Magnetic moments of K2Ti4Mn2O13 (C2/m)

The starting structure is that of K2Ti6O13 (C2/m), with the Ti on one of its sites replaced by Mn.

Method
VASP relaxed the atoms and the lattice in PBE+U, with PBE PAW potentials (O, K_sv, Ti_pv, Mn_pv), a 520 eV cutoff, Gaussian smearing of 0.05 eV, U = 3.9 eV on Mn d and 6×6×3 k-points along the computed cell's own vectors. r2SCAN was run once at that geometry, with no U, from the same starting spins. The spins are collinear and spin–orbit coupling is left out, so no moment has an orbital part. An atom's moment is the part within a sphere round it, so the atoms' moments needn't add up to the cell's. In a test, such moments on V to Ni lay typically 0.2 to 0.4 μB from measured ordered moments. In a test, a search of spin orders like the one below ended with antiparallel spins for three in four known antiferromagnets, and with parallel ones for seven in eight ferromagnets.

Computing times, on virtual CPUs of a shared server
Method | k-points | Work | Runs | Total CPU time
PBE+U (VASP) | 6×6×3 | 1 cell of 21 atoms, relaxed | 4 | 2.5 h
r2SCAN (VASP) | 6×6×3 | 1 cell of 21 atoms, fixed geometry | 1 | 90 min
A total includes any relaxation, mostly from another method's geometry, and further runs for band edges, spin states, other properties or references, whose cells and meshes can differ.

The PBE+U formation energy is against the pure elements, each relaxed by the same method but with no U on Mn. It includes the fitted corrections of Wang et al. (2021) that the Materials Project uses: −0.687 eV for each O and −1.668 eV for each Mn. In a test on known compounds, such values lay typically 0.05 eV per atom from measured enthalpies, and over 0.18 in one case of ten. It doesn't show whether the crystal is stable against other compounds.

Results
Property | Method and value
Net spin moment of the 21-atom cell | PBE+U gives 6.00 μB, r2SCAN gives 6.00 μB
Formation energy | PBE+U gives −2.851 eV/atom
Volume | PBE+U gives 12.94 Å³ per atom

In PBE+U the state given has parallel spins, and a gap at the computed k-points. Its spins started with sizes of 0.6 μB on Ti and 5 μB on Mn. The crystal was first relaxed from a start with parallel spins, and one other pattern of signs was then tried at that geometry. The first state is the one given. The other had antiparallel spins that cancel, and lay 7 meV per atom of Mn above it. So small a difference leaves the true order open. The relaxation kept the symmetry of the atoms and their starting spins. Any distortions of under 0.02 Å were then averaged out.

Structure
The crystal is monoclinic, C2/m (No. 12), with a = 15.936 Å, b = 3.821 Å, c = 9.093 Å, β = 101.1°. These and the sites are of the conventional cell, and the computed one has 21 atoms.

Element | Site | Position | Spin moment in PBE+U (μB) | Spin moment in r2SCAN (μB)
O | 4i | 0.8360, 0, 0.0917 | −0.01 | −0.01
O | 4i | 0.6441, 0, 0.1093 | 0.00 | 0.00
O | 4i | 0.1377, 0, 0.6052 | −0.04 | 0.02
O | 4i | 0.2947, 0, 0.5697 | −0.08 | −0.02
O | 2a | 0, 0, 0 | −0.02 | −0.01
O | 4i | 0.2381, 0, 0.2473 | −0.02 | 0.00
O | 4i | 0.0816, 0, 0.2918 | −0.01 | 0.06
K | 4i | 0.4592, 0, 0.2695 | 0.00 | 0.00
Ti | 4i | 0.7698, 0, 0.2260 | 0.03 | 0.03
Ti | 4i | 0.1139, 0, 0.0972 | 0.02 | 0.02
Mn | 4i | 0.1807, 0, 0.4315 | 3.07 | 2.83